Relaxed structures: La4IrPdTe2

One point defect at a time was put into La4IrPdTe2: Te vacancy (site 1 of 2); Ir vacancy; Te-on-Ir antisite. The perfect cell has 32 atoms. Its lattice was held, and the atoms relaxed.

La4IrPdTe2 (P2/m), relaxed in r2SCAN:
{"group": "P2/m", "cell": {"a": 7.466, "b": 4.318, "c": 8.069, "beta": 107.61}, "sites": [["Ir", "1a", 0, 0, 0], ["La", "2m", 0.2488, 0, 0.7865], ["La", "2n", 0.2294, 0.5, 0.2117], ["Pd", "1e", 0.5, 0.5, 0], ["Te", "1f", 0, 0.5, 0.5], ["Te", "1g", 0.5, 0, 0.5]]}

La4IrPdTe2 (P2/m), relaxed in PBEsol:
{"group": "P2/m", "cell": {"a": 7.338, "b": 4.24, "c": 7.975, "beta": 107.68}, "sites": [["Ir", "1a", 0, 0, 0], ["La", "2m", 0.2507, 0, 0.785], ["La", "2n", 0.2299, 0.5, 0.2128], ["Pd", "1e", 0.5, 0.5, 0], ["Te", "1f", 0, 0.5, 0.5], ["Te", "1g", 0.5, 0, 0.5]]}

A neutral Te vacancy (site 1 of 2) in La4IrPdTe2 (P2/m), 32-atom cell, relaxed in r2SCAN:
{"group": "C2/m", "cell": {"a": 14.932, "b": 17.271, "c": 9.187, "beta": 123.16}, "sites": [["Ir", "8j", 0.2485, 0.3752, 0.9975], ["La", "4i", 0.2405, 0.5, 0.2103], ["La", "4i", 0.2406, 0, 0.2083], ["La", "8j", 0.0182, 0.3734, 0.7908], ["La", "8j", 0.02, 0.1243, 0.7892], ["La", "8j", 0.2412, 0.2503, 0.2113], ["Pd", "2a", 0, 0, 0], ["Pd", "2b", 0, 0.5, 0], ["Pd", "4g", 0, 0.2521, 0], ["Te", "2c", 0, 0, 0.5], ["Te", "4h", 0, 0.2503, 0.5], ["Te", "8j", 0.2482, 0.3762, 0.5006]]}

A neutral Te vacancy (site 1 of 2) in La4IrPdTe2 (P2/m), 32-atom cell, relaxed in PBEsol:
{"group": "C2/m", "cell": {"a": 14.677, "b": 16.961, "c": 9.051, "beta": 122.91}, "sites": [["Ir", "8j", 0.2483, 0.3753, 0.9971], ["La", "4i", 0.2409, 0.5, 0.2115], ["La", "4i", 0.2412, 0, 0.2104], ["La", "8j", 0.0168, 0.3736, 0.7888], ["La", "8j", 0.0185, 0.1242, 0.7879], ["La", "8j", 0.2413, 0.2501, 0.2124], ["Pd", "2a", 0, 0, 0], ["Pd", "2b", 0, 0.5, 0], ["Pd", "4g", 0, 0.2521, 0], ["Te", "2c", 0, 0, 0.5], ["Te", "4h", 0, 0.2497, 0.5], ["Te", "8j", 0.2488, 0.3759, 0.5003]]}

A neutral Ir vacancy in La4IrPdTe2 (P2/m), 32-atom cell, relaxed in r2SCAN:
{"group": "C2/m", "cell": {"a": 14.932, "b": 17.271, "c": 9.187, "beta": 123.16}, "sites": [["Ir", "2b", 0, 0.5, 0], ["Ir", "4g", 0, 0.2479, 0], ["La", "4i", 0.233, 0.5, 0.2148], ["La", "4i", 0.2466, 0, 0.2205], ["La", "8j", 0.0085, 0.3759, 0.7914], ["La", "8j", 0.0102, 0.1332, 0.7787], ["La", "8j", 0.2301, 0.2507, 0.213], ["Pd", "8j", 0.2486, 0.1243, 0.0003], ["Te", "2c", 0, 0, 0.5], ["Te", "2d", 0, 0.5, 0.5], ["Te", "4h", 0, 0.253, 0.5], ["Te", "8j", 0.2484, 0.1232, 0.4943]]}

A neutral Ir vacancy in La4IrPdTe2 (P2/m), 32-atom cell, relaxed in PBEsol:
{"group": "C2/m", "cell": {"a": 14.677, "b": 16.961, "c": 9.051, "beta": 122.91}, "sites": [["Ir", "2b", 0, 0.5, 0], ["Ir", "4g", 0, 0.2476, 0], ["La", "4i", 0.234, 0.5, 0.2155], ["La", "4i", 0.2467, 0, 0.2227], ["La", "8j", 0.0083, 0.3757, 0.7898], ["La", "8j", 0.0095, 0.1322, 0.7774], ["La", "8j", 0.232, 0.2506, 0.2146], ["Pd", "8j", 0.2485, 0.1242, 0.0004], ["Te", "2c", 0, 0, 0.5], ["Te", "2d", 0, 0.5, 0.5], ["Te", "4h", 0, 0.2529, 0.5], ["Te", "8j", 0.2489, 0.1236, 0.4959]]}

A neutral Te-on-Ir antisite in La4IrPdTe2 (P2/m), 32-atom cell, relaxed in r2SCAN:
{"group": "C2/m", "cell": {"a": 14.932, "b": 17.271, "c": 9.187, "beta": 123.16}, "sites": [["Ir", "2b", 0, 0.5, 0], ["Ir", "4g", 0, 0.2506, 0], ["La", "4i", 0.2346, 0.5, 0.2165], ["La", "4i", 0.2461, 0.5, 0.7743], ["La", "8j", 0.0076, 0.3771, 0.7927], ["La", "8j", 0.0109, 0.1382, 0.773], ["La", "8j", 0.23, 0.2511, 0.2142], ["Pd", "8j", 0.2497, 0.3741, 0.0008], ["Te", "2a", 0, 0, 0], ["Te", "2c", 0, 0, 0.5], ["Te", "2d", 0, 0.5, 0.5], ["Te", "4h", 0, 0.2587, 0.5], ["Te", "8j", 0.2468, 0.123, 0.4916]]}

A neutral Te-on-Ir antisite in La4IrPdTe2 (P2/m), 32-atom cell, relaxed in PBEsol:
{"group": "C2/m", "cell": {"a": 14.677, "b": 16.961, "c": 9.051, "beta": 122.91}, "sites": [["Ir", "2b", 0, 0.5, 0], ["Ir", "4g", 0, 0.2503, 0], ["La", "4i", 0.2355, 0.5, 0.2168], ["La", "4i", 0.2464, 0.5, 0.7714], ["La", "8j", 0.0073, 0.3769, 0.7912], ["La", "8j", 0.0098, 0.1371, 0.7702], ["La", "8j", 0.2316, 0.2507, 0.2155], ["Pd", "8j", 0.25, 0.1257, 0.9992], ["Te", "2a", 0, 0, 0], ["Te", "2c", 0, 0, 0.5], ["Te", "2d", 0, 0.5, 0.5], ["Te", "4h", 0, 0.2596, 0.5], ["Te", "8j", 0.2473, 0.1233, 0.4935]]}
